K2MnH6 (Fm-3m)

The starting structure is a calculated one from the Alexandria database (agm002216106).

VASP relaxed the cell in PBEsol, with PBE PAW potentials (H, K_sv, Mn_pv), a 520 eV cutoff, Gaussian smearing of 0.02 eV. That geometry also served for the hybrid HSE06 (Quantum ESPRESSO).

Computing times, on virtual CPUs of a shared Intel Xeon server
Method | k-points | One run
PBEsol (VASP) | 5×5×5 | not given
r2SCAN (GPAW) | 5×5×5 | 2.4 min on 2 CPUs
mTASK (VASP) | 5×5×5 | not given
HSE06 (Quantum ESPRESSO) | 3×3×3 | not given
DD-r2SCANH (VASP) | 3×3×3 | not given
RPA@r2SCAN (VASP) | n/a | not given
HSE06+BSE (VASP) | 5×5×5 | not given
PBEsol+DMFT (w2dynamics) | 12×12×12 | not given
One run is the wall time to compute the 9-atom cell from scratch, at fixed geometry with those k-points, plus any analysis of its bands, orbitals and charges, which differs between methods. One run of DD-r2SCANH (VASP) leaves out the run for its permittivity. The time of a method with +BSE in its name includes its semilocal bands and screening, but not the run whose gap it borrows. The RPA's time for a cell covers about twenty starts of its program, on the primitive cell and several k-meshes, which count as one run. DMFT's k-points and times are for primitive cells, which can have fewer atoms, and one run covers its bands and all the iterations of its loop.

The formation energy's elemental references include antiferromagnetic fcc Mn. Bulk K2MnH6 was computed with parallel spins. At its relaxed geometry under PBEsol, the lower of two antiparallel starts ends within 15 meV per magnetic atom, so the true order is left open.

The crystal is cubic (Fm-3m). Its primitive cell in JSON:
{"lattice_angstrom": [[0.0, 4.0355, 4.0355], [4.0355, 0.0, 4.0355], [4.0355, 4.0355, 0.0]], "species": ["H", "H", "H", "H", "H", "H", "K", "K", "Mn"], "fractional": [[0.7965, 0.2035, 0.2035], [0.2035, 0.7965, 0.7965], [0.2035, 0.7965, 0.2035], [0.7965, 0.2035, 0.7965], [0.2035, 0.2035, 0.7965], [0.7965, 0.7965, 0.2035], [0.25, 0.25, 0.25], [0.75, 0.75, 0.75], [0.0, 0.0, 0.0]]}

At 0 K, PBEsol finds no imaginary vibration at the zone centre, though LDA in the program GPAW finds it unstable, with imaginary vibration at the zone centre (down to 66i cm⁻¹). The RPA's numerical error is about 5 meV per atom in a crystal with a clear gap and 15 in one without (40 in a magnetic metal), or at times three times that, so it doesn't resolve smaller differences. Its formation energies count from magnetic elements whose own energies can be 0.1 to 0.2 eV per atom off. In RPA@r2SCAN (VASP), at the PBEsol geometry and so with some strain energy, this crystal's formation energy from the elements is −0.150 eV/atom.

Method | Band gap (eV) | Formation energy (eV/atom) | Spin moment per atom (μB) | Volume per atom (Å³)
PBEsol | 2.36 | −0.112 | 0.33 | 14.60
HSE06 | 4.57 | n/a | 0.33 | n/a

In PBEsol the valence edge is mainly H s and Mn p; the conduction edge is mainly Mn d. LDA in the program GPAW disagrees on the volume per atom, giving 13.36 Å³. The hybrid DD-r2SCANH in the program VASP disagrees on the band gap, giving 5.88 eV. Dynamical mean-field theory (PBEsol+DMFT in w2dynamics; U = 6 eV and J = 0.76 eV on Mn d) describes the paramagnet at 600 K. Such results depend on U and J, and a gap is typically 0.6 eV off. The paramagnet is an insulator, whose states are 0% Mn d just below the gap and 96% just above. It has a gap of about 2.9 eV and unscreened d moments of up to 3.3 μB. Excitons were added by the Bethe-Salpeter equation (HSE06+BSE, in VASP), on r2SCAN bands moved rigidly to the gap of HSE06. In tests, such excitons' binding energies lay 10 to 90% above those of published calculations. The ions are held still. In a polar crystal their screening weakens the real binding, at times severalfold if it is well under 1 eV. In a magnet the binding energy is rough, and excitons that flip a spin are left out. HSE06's gap is often 1 to 3 eV too narrow in a wide-gap crystal, and about 1 eV in a thin film, which puts the excitons too low by as much, and an index up to 15% too high. In HSE06+BSE, the lowest direct exciton's binding energy is 3.17 eV and the lowest bright exciton's energy is 1.59 eV. The binding energy counts from the smallest direct gap, and that exciton is dark or weak.